Relaxed structures: Be2Si2PAs3

In Be2Si2PAs3, every As atom was replaced by Sb or Bi. Each began in the structure of Be2Si2PAs3, and the atoms and the lattice relaxed within its symmetry.

Be2Si2PAs3 (C2), relaxed in r2SCAN+D4 (VASP):
{"group": "C2", "cell": {"a": 11.727, "b": 5.266, "c": 5.259, "beta": 116.5}, "sites": [["As", "2a", 0, 0.2424, 0], ["As", "4c", 0.2499, 0.2584, 0.7685], ["Be", "4c", 0.1218, 0.0004, 0.8635], ["P", "2b", 0, 0.7702, 0.5], ["Si", "4c", 0.1231, 0.5146, 0.3791]]}

Be2Si2PAs3 (C2), relaxed in r2SCAN-L (VASP):
{"group": "C2", "cell": {"a": 11.769, "b": 5.283, "c": 5.276, "beta": 116.49}, "sites": [["As", "2a", 0, 0.242, 0], ["As", "4c", 0.2499, 0.2584, 0.769], ["Be", "4c", 0.1217, 0.0002, 0.863], ["P", "2b", 0, 0.7705, 0.5], ["Si", "4c", 0.123, 0.515, 0.3793]]}

Be2Si2PSb3 (C2), relaxed in PBEsol (our DFT code):
{"group": "C2", "cell": {"a": 12.468, "b": 5.614, "c": 5.6, "beta": 116.34}, "sites": [["Be", "4c", 0.1156, 0.9845, 0.8416], ["P", "2b", 0, 0.774, 0.5], ["Sb", "2a", 0, 0.241, 0], ["Sb", "4c", 0.2494, 0.2574, 0.777], ["Si", "4c", 0.1188, 0.5304, 0.3894]]}

Be2Si2PSb3 (C2), relaxed in r2SCAN (our DFT code):
{"group": "C2", "cell": {"a": 12.54, "b": 5.648, "c": 5.634, "beta": 116.39}, "sites": [["Be", "4c", 0.116, 0.9847, 0.8418], ["P", "2b", 0, 0.7714, 0.5], ["Sb", "2a", 0, 0.2432, 0], ["Sb", "4c", 0.2495, 0.2576, 0.774], ["Si", "4c", 0.1187, 0.5301, 0.389]]}

Be2Si2PSb3 (C2), relaxed in r2SCAN+D4 (VASP):
{"group": "C2", "cell": {"a": 12.504, "b": 5.633, "c": 5.62, "beta": 116.38}, "sites": [["Be", "4c", 0.1157, 0.9843, 0.8412], ["P", "2b", 0, 0.7715, 0.5], ["Sb", "2a", 0, 0.2428, 0], ["Sb", "4c", 0.2495, 0.2576, 0.7748], ["Si", "4c", 0.1186, 0.5307, 0.3894]]}

Be2Si2PSb3 (C2), relaxed in r2SCAN-L (VASP):
{"group": "C2", "cell": {"a": 12.537, "b": 5.646, "c": 5.632, "beta": 116.42}, "sites": [["Be", "4c", 0.1159, 0.9844, 0.8413], ["P", "2b", 0, 0.7717, 0.5], ["Sb", "2a", 0, 0.2429, 0], ["Sb", "4c", 0.2495, 0.2574, 0.7745], ["Si", "4c", 0.1186, 0.5307, 0.3893]]}

Be2Si2PBi3 (C2), relaxed in PBEsol (our DFT code):
{"group": "C2", "cell": {"a": 12.804, "b": 5.773, "c": 5.728, "beta": 116.26}, "sites": [["Be", "4c", 0.1116, 0.9783, 0.8281], ["Bi", "2a", 0, 0.2407, 0], ["Bi", "4c", 0.2492, 0.2582, 0.7834], ["P", "2b", 0, 0.7717, 0.5], ["Si", "4c", 0.118, 0.5371, 0.3932]]}

Be2Si2PBi3 (C2), relaxed in r2SCAN (our DFT code):
{"group": "C2", "cell": {"a": 12.878, "b": 5.807, "c": 5.766, "beta": 116.34}, "sites": [["Be", "4c", 0.1121, 0.9784, 0.8281], ["Bi", "2a", 0, 0.2423, 0], ["Bi", "4c", 0.2493, 0.2584, 0.7807], ["P", "2b", 0, 0.7698, 0.5], ["Si", "4c", 0.1178, 0.5369, 0.3927]]}

Be2Si2PBi3 (C2), relaxed in r2SCAN+D4 (VASP):
{"group": "C2", "cell": {"a": 12.858, "b": 5.799, "c": 5.756, "beta": 116.33}, "sites": [["Be", "4c", 0.1115, 0.9778, 0.8268], ["Bi", "2a", 0, 0.2419, 0], ["Bi", "4c", 0.2493, 0.2583, 0.782], ["P", "2b", 0, 0.7697, 0.5], ["Si", "4c", 0.1176, 0.5378, 0.3933]]}

Be2Si2PBi3 (C2), relaxed in r2SCAN-L (VASP):
{"group": "C2", "cell": {"a": 12.889, "b": 5.812, "c": 5.77, "beta": 116.37}, "sites": [["Be", "4c", 0.1116, 0.9775, 0.8264], ["Bi", "2a", 0, 0.2422, 0], ["Bi", "4c", 0.2493, 0.2581, 0.7814], ["P", "2b", 0, 0.7701, 0.5], ["Si", "4c", 0.1177, 0.5379, 0.3934]]}

Be2Si2PSb3 (C2), held on the lattice of Be2Si2PAs3, relaxed in HSE06 (our DFT code):
{"group": "C2", "cell": {"a": 11.748, "b": 5.273, "c": 5.267, "beta": 116.49}, "sites": [["Be", "4c", 0.1155, 0.9848, 0.8464], ["P", "2b", 0, 0.7851, 0.5], ["Sb", "2a", 0, 0.2371, 0], ["Sb", "4c", 0.2496, 0.2524, 0.7824], ["Si", "4c", 0.1184, 0.5314, 0.3934]]}

Be2Si2PSb3 (C2), held on the lattice of Be2Si2PAs3, relaxed in PBEsol (our DFT code):
{"group": "C2", "cell": {"a": 11.727, "b": 5.261, "c": 5.254, "beta": 116.47}, "sites": [["Be", "4c", 0.1148, 0.9837, 0.853], ["P", "2b", 0, 0.7939, 0.5], ["Sb", "2a", 0, 0.2434, 0], ["Sb", "4c", 0.2498, 0.2449, 0.784], ["Si", "4c", 0.1185, 0.5326, 0.4015]]}

Be2Si2PSb3 (C2), held on the lattice of Be2Si2PAs3, relaxed in r2SCAN (our DFT code):
{"group": "C2", "cell": {"a": 11.766, "b": 5.283, "c": 5.276, "beta": 116.5}, "sites": [["Be", "4c", 0.1154, 0.9847, 0.8457], ["P", "2b", 0, 0.784, 0.5], ["Sb", "2a", 0, 0.2371, 0], ["Sb", "4c", 0.2495, 0.253, 0.782], ["Si", "4c", 0.1184, 0.5315, 0.3929]]}

Be2Si2PSb3 (C2), held on the lattice of Be2Si2PAs3, relaxed in r2SCAN+D4 (VASP):
{"group": "C2", "cell": {"a": 11.727, "b": 5.266, "c": 5.259, "beta": 116.5}, "sites": [["Be", "4c", 0.115, 0.984, 0.8462], ["P", "2b", 0, 0.7857, 0.5], ["Sb", "2a", 0, 0.2378, 0], ["Sb", "4c", 0.2495, 0.2516, 0.7829], ["Si", "4c", 0.1182, 0.5324, 0.3947]]}

Be2Si2PSb3 (C2), held on the lattice of Be2Si2PAs3, relaxed in r2SCAN-L (VASP):
{"group": "C2", "cell": {"a": 11.769, "b": 5.283, "c": 5.276, "beta": 116.49}, "sites": [["Be", "4c", 0.1152, 0.9843, 0.8452], ["P", "2b", 0, 0.7843, 0.5], ["Sb", "2a", 0, 0.2373, 0], ["Sb", "4c", 0.2496, 0.2526, 0.7824], ["Si", "4c", 0.1182, 0.5321, 0.3936]]}
